Monoclinic YCr2CdO6 from first principles

The starting structure is that of CaYMn2O6 (Pm), with Mn replaced by Cr, and Ca replaced by Cd.

Method
VASP relaxed the atoms and the lattice in PBE+U, with PBE PAW potentials (O, Cr_pv, Y_sv, Cd), a 520 eV cutoff, Gaussian smearing of 0.05 eV, U = 3.7 eV on Cr d and 4×3×4 k-points along the computed cell's own vectors. r2SCAN was run once at that geometry, with no U, from the same starting spins. Its potential for Cr has the 3p shell in the core. The spins are collinear and spin–orbit coupling is left out, so no moment has an orbital part. An atom's moment is the part within a sphere round it, so the atoms' moments needn't add up to the cell's. In a test, such moments on V to Ni lay typically 0.2 to 0.4 μB from measured ordered moments. In a test, a search of spin orders like the one below ended with antiparallel spins for three in four known antiferromagnets, and with parallel ones for seven in eight ferromagnets.

Computing times, on virtual CPUs of a shared server
Method | k-points | Work | Runs | Total CPU time
PBE+U (VASP) | 4×3×4 | 1 cell of 20 atoms, relaxed | 6 | 5.4 h
r2SCAN (VASP) | 4×3×4 | 1 cell of 20 atoms, fixed geometry | 1 | 45 min
A total includes any relaxation, mostly from another method's geometry, and further runs for band edges, spin states, other properties or references, whose cells and meshes can differ.

The PBE+U formation energy is against the pure elements, each relaxed by the same method but with no U on Cr. It includes the fitted corrections of Wang et al. (2021) that the Materials Project uses: −0.687 eV for each O and −1.999 eV for each Cr. In a test on known compounds, such values lay typically 0.05 eV per atom from measured enthalpies, and over 0.18 in one case of ten. It doesn't show whether the crystal is stable against other compounds.

Structure
The crystal is monoclinic (Pm). Its 20-atom cell in extended XYZ format, in Å:
20
Lattice="5.3096 0 0.0859 0 7.7041 0 -0.1366 0 5.4649" pbc="T T T"
O 1.956 3.852 5.308
O 4.69 0 3.021
O 0.425 3.852 2.552
O 3.153 0 0.236
O 4.129 5.353 4.49
O 1.575 6.198 3.866
O 1.575 1.506 3.866
O 4.129 2.352 4.49
O 3.648 2.292 1.648
O 1.083 1.543 1.113
O 1.083 6.161 1.113
O 3.648 5.412 1.648
Cr 2.519 1.931 5.454
Cr -0.066 1.92 2.777
Cr -0.066 5.785 2.777
Cr 2.519 5.773 5.454
Y 5.219 3.852 0.435
Y 2.532 0 2.425
Cd 2.621 3.852 2.978
Cd -0.089 0 5.234

Spin moments in μB, in the same order of atoms:
PBE+U: −0.01 −0.01 −0.01 −0.03 −0.05 −0.07 −0.07 −0.05 −0.04 −0.03 −0.03 −0.04 2.19 2.90 2.90 2.19 0.01 0.02 0.01 0.01
r2SCAN: 0.01 0.01 0.01 0.00 −0.04 −0.07 −0.07 −0.04 −0.03 −0.02 −0.02 −0.03 2.28 2.71 2.71 2.28 0.02 0.02 0.01 0.01

Results
Net spin moment of the 20-atom cell: PBE+U gives 10.00 μB, r2SCAN gives 10.00 μB
Formation energy: PBE+U gives −2.466 eV/atom
Volume: PBE+U gives 11.18 Å³ per atom

In PBE+U the state given has parallel spins, and a gap at the computed k-points. Its spins started with sizes of 4 μB on Cr. The crystal was first relaxed from a start with parallel spins, and two other patterns of signs were then tried at that geometry. The first state is the one given. The nearest other had antiparallel spins that cancel, and lay within 1 meV per atom of Cr of it, above or below. So small a difference leaves the true order open. The relaxation kept the symmetry of the atoms and their starting spins. Any distortions of under 0.02 Å were then averaged out.